Relaxed structures: Ti4Al2CN

In Ti4Al2CN, every Al atom was replaced by V or Mo. Each began in the structure of Ti4Al2CN, and the atoms and the lattice relaxed within its symmetry.

Ti4Mo2CN (P-3m1), unstable to distortion according to a learned potential, relaxed in PBEsol:
{"group": "P-3m1", "cell": {"a": 2.905, "c": 14.176}, "sites": [["C", "1a", 0, 0, 0], ["Mo", "2d", "1/3", "2/3", 0.7483], ["N", "1b", 0, 0, 0.5], ["Ti", "2d", "1/3", "2/3", 0.0862], ["Ti", "2d", "1/3", "2/3", 0.4158]]}

Ti4V2CN (P-3m1), held on the lattice of Ti4Al2CN, relaxed in r2SCAN:
{"group": "P-3m1", "cell": {"a": 3.019, "c": 13.636}, "sites": [["C", "1a", 0, 0, 0], ["N", "1b", 0, 0, 0.5], ["Ti", "2d", "1/3", "2/3", 0.0881], ["Ti", "2d", "1/3", "2/3", 0.4129], ["V", "2d", "1/3", "2/3", 0.7478]]}
